Relaxed structures: LaPtNi2

One point defect at a time was put into LaPtNi2: Ni vacancy; La vacancy (20-fold site); La vacancy (16-fold site). The perfect cell has 36 atoms. Its lattice was held, and the atoms relaxed.

LaPtNi2 (C2/m), relaxed in r2SCAN:
{"group": "C2/m", "cell": {"a": 8.97, "b": 5.179, "c": 9.078, "beta": 109.23}, "sites": [["La", "2a", 0, 0, 0], ["La", "4i", 0.1369, 0, 0.4107], ["Ni", "4i", 0.0834, 0.5, 0.2476], ["Ni", "8j", 0.1678, 0.2488, 0.7524], ["Pt", "2d", 0, 0.5, 0.5], ["Pt", "4i", 0.1679, 0.5, 0.0036]]}

LaPtNi2 (started in C2/m), relaxed in PBEsol (doubtful: it relaxed to a cell whose proportions differ from the given one's by over 8%):
{"group": "R-3m", "cell": {"a": 5.138, "c": 25.444}, "sites": [["La", "3a", 0, 0, 0], ["La", "6c", 0, 0, 0.1373], ["Ni", "18h", 0.002, 0.501, 0.9171], ["Pt", "3b", 0, 0, 0.5], ["Pt", "6c", 0, 0, 0.3323]]}

A neutral Ni vacancy in LaPtNi2 (C2/m), 36-atom cell, relaxed in r2SCAN:
35
Lattice="-7.7684 4.4851 0 0 8.9702 0 -2.5895 -1.495 -8.5717" pbc="T T T"
La -10.339 2.986 -8.562
La -5.192 2.986 -8.54
Pt -7.758 4.491 -8.547
Pt -2.606 4.478 -8.538
La -7.778 7.47 -8.466
Ni -3.911 0.748 -6.453
Ni -7.765 2.97 -6.484
Ni -9.057 5.227 -6.473
Ni -5.187 7.505 -6.46
Ni -9.057 9.709 -6.478
Ni -6.467 9.723 -6.495
Ni -2.594 2.995 -6.428
Ni -6.478 5.237 -6.442
Ni -3.884 5.22 -6.436
La -5.207 2.998 -5.102
La -2.61 7.43 -5.035
La -7.726 7.526 -4.988
Pt -2.531 1.455 -4.307
Pt -5.17 6.04 -4.281
Pt -7.8 10.437 -4.299
La -7.727 4.459 -3.573
La -2.679 4.339 -3.423
La -5.077 9.141 -3.353
Ni -1.209 2.181 -2.141
Ni -5.27 4.534 -2.136
Ni -1.351 6.658 -2.139
Ni -6.442 6.814 -2.125
Ni -3.881 6.753 -2.118
Ni -2.489 8.923 -2.136
Ni -7.792 8.962 -2.123
Ni -6.575 11.266 -2.131
Pt -5.163 2.964 -0.137
Pt -2.587 1.486 -0.031
Pt -0.022 2.99 -0.033
Pt -2.578 7.488 -0.03

A neutral Ni vacancy in LaPtNi2 (C2/m), 36-atom cell, relaxed in PBEsol (doubtful: it relaxed to a cell whose proportions differ from the given one's by over 8%):
35
Lattice="-7.7072 4.4497 0 0 8.8995 0 -2.5691 -1.4832 -8.4812" pbc="T T T"
La -10.259 2.963 -8.477
Pt -2.581 4.445 -8.455
Pt -7.7 4.454 -8.461
La -5.147 2.968 -8.443
La -7.716 7.41 -8.389
Ni -3.883 0.742 -6.375
Ni -7.703 2.95 -6.406
Ni -2.576 2.976 -6.353
Ni -8.984 5.183 -6.392
Ni -6.428 5.194 -6.367
Ni -3.849 5.18 -6.36
Ni -5.146 7.448 -6.384
Ni -8.988 9.634 -6.403
Ni -6.415 9.645 -6.41
La -5.161 2.973 -5.023
La -2.584 7.378 -4.979
La -7.677 7.457 -4.938
Pt -2.52 1.447 -4.252
Pt -7.734 10.355 -4.254
Pt -5.13 5.987 -4.238
La -7.67 4.426 -3.545
La -2.649 4.318 -3.398
La -5.049 9.047 -3.348
Ni -1.207 2.17 -2.125
Ni -5.224 4.489 -2.121
Ni -1.337 6.614 -2.124
Ni -3.848 6.699 -2.105
Ni -6.397 6.753 -2.111
Ni -7.728 8.889 -2.109
Ni -2.478 8.857 -2.121
Ni -6.509 11.18 -2.117
Pt -5.113 2.939 -0.124
Pt -2.574 1.481 -0.035
Pt -0.021 2.966 -0.025
Pt -2.558 7.43 -0.025

A neutral La vacancy (20-fold site) in LaPtNi2 (C2/m), 36-atom cell, spin-polarized, relaxed in r2SCAN:
{"group": "C2/m", "cell": {"a": 8.97, "b": 15.537, "c": 9.078, "beta": 109.23}, "sites": [["La", "4g", 0, 0.3343, 0], ["La", "4i", 0.073, 0, 0.2276], ["La", "8j", 0.1579, 0.3452, 0.4326], ["Ni", "4i", 0.0799, 0.5, 0.2346], ["Ni", "8j", 0.0837, 0.1799, 0.2489], ["Ni", "8j", 0.1524, 0.4125, 0.7527], ["Ni", "8j", 0.1667, 0.2521, 0.7582], ["Ni", "8j", 0.1774, 0.0896, 0.7506], ["Pt", "2d", 0, 0.5, 0.5], ["Pt", "4h", 0, 0.1709, 0.5], ["Pt", "4i", 0.1915, 0.5, 0.0073], ["Pt", "8j", 0.1605, 0.1595, 0.0057]]}

A neutral La vacancy (20-fold site) in LaPtNi2 (C2/m), 36-atom cell, spin-polarized, relaxed in PBEsol (doubtful: it relaxed to a cell whose proportions differ from the given one's by over 8%):
{"group": "C2/m", "cell": {"a": 8.899, "b": 15.414, "c": 8.985, "beta": 109.28}, "sites": [["La", "4g", 0, 0.3343, 0], ["La", "4i", 0.0737, 0, 0.2259], ["La", "8j", 0.1569, 0.3443, 0.4324], ["Ni", "4i", 0.0809, 0.5, 0.2366], ["Ni", "8j", 0.0835, 0.1797, 0.2506], ["Ni", "8j", 0.1509, 0.4124, 0.7513], ["Ni", "8j", 0.1672, 0.2521, 0.7579], ["Ni", "8j", 0.176, 0.0894, 0.7483], ["Pt", "2d", 0, 0.5, 0.5], ["Pt", "4h", 0, 0.1712, 0.5], ["Pt", "4i", 0.191, 0.5, 0.0071], ["Pt", "8j", 0.16, 0.1592, 0.0053]]}

A neutral La vacancy (16-fold site) in LaPtNi2 (C2/m), 36-atom cell, spin-polarized, relaxed in r2SCAN:
35
Lattice="-7.7684 4.4851 0 0 8.9702 0 -2.5895 -1.495 -8.5717" pbc="T T T"
Pt -5.153 0.021 -8.55
Pt -7.835 4.447 -8.541
Pt -10.327 8.982 -8.55
La -2.606 7.466 -8.015
Ni -2.587 3.014 -6.495
Ni -6.519 5.207 -6.495
Ni -3.923 5.172 -6.461
Ni -5.25 7.472 -6.461
Ni -6.451 9.708 -6.495
Ni -3.904 0.815 -6.449
Ni -7.723 2.98 -6.428
Ni -9.049 5.277 -6.428
Ni -9.014 9.667 -6.449
La -5.185 2.993 -5.018
La -7.769 7.469 -5.018
Pt -2.576 1.631 -4.288
Pt -5.301 5.91 -4.299
Pt -7.644 10.409 -4.288
La -2.584 4.917 -3.76
La -4.802 8.758 -3.76
La -8.076 4.308 -3.558
Ni -3.873 2.314 -2.137
Ni -1.308 2.332 -2.123
Ni -5.241 4.459 -2.123
Ni -6.527 6.687 -2.123
Ni -3.913 6.711 -2.057
Ni -7.701 8.944 -2.137
Ni -6.403 11.156 -2.123
Ni -1.287 6.713 -2.044
Ni -2.598 8.985 -2.044
La -2.588 4.486 -0.078
La -5.177 8.971 -0.078
Pt -5.194 3.009 -0.044
Pt -7.759 7.453 -0.044
Pt -2.595 7.472 -0.004

A neutral La vacancy (16-fold site) in LaPtNi2 (C2/m), 36-atom cell, spin-polarized, relaxed in PBEsol (doubtful: it relaxed to a cell whose proportions differ from the given one's by over 8%):
35
Lattice="-7.7072 4.4497 0 0 8.8995 0 -2.5691 -1.4832 -8.4812" pbc="T T T"
Pt -5.113 0.019 -8.455
Pt -10.247 8.912 -8.455
Pt -7.768 4.414 -8.448
La -2.584 7.408 -7.929
Ni -3.87 0.803 -6.364
Ni -2.567 2.984 -6.414
Ni -3.891 5.136 -6.375
Ni -6.457 5.171 -6.416
Ni -5.205 7.411 -6.375
Ni -8.947 9.596 -6.364
Ni -6.406 9.634 -6.414
Ni -7.662 2.957 -6.345
Ni -8.977 5.235 -6.345
La -5.145 2.967 -4.957
La -7.71 7.41 -4.957
Pt -5.237 5.876 -4.26
Pt -2.558 1.589 -4.245
Pt -7.61 10.339 -4.245
La -2.567 4.813 -3.701
La -4.823 8.719 -3.701
La -7.97 4.298 -3.512
Ni -3.844 2.288 -2.129
Ni -1.302 2.304 -2.116
Ni -5.188 4.432 -2.12
Ni -6.463 6.641 -2.12
Ni -1.268 6.648 -2.055
Ni -3.883 6.658 -2.064
Ni -7.648 8.876 -2.129
Ni -2.584 8.927 -2.055
Ni -6.363 11.07 -2.116
La -2.566 4.454 -0.064
La -5.133 8.9 -0.064
Pt -5.152 2.988 -0.05
Pt -7.696 7.394 -0.05
Pt -2.568 7.417 -0.023
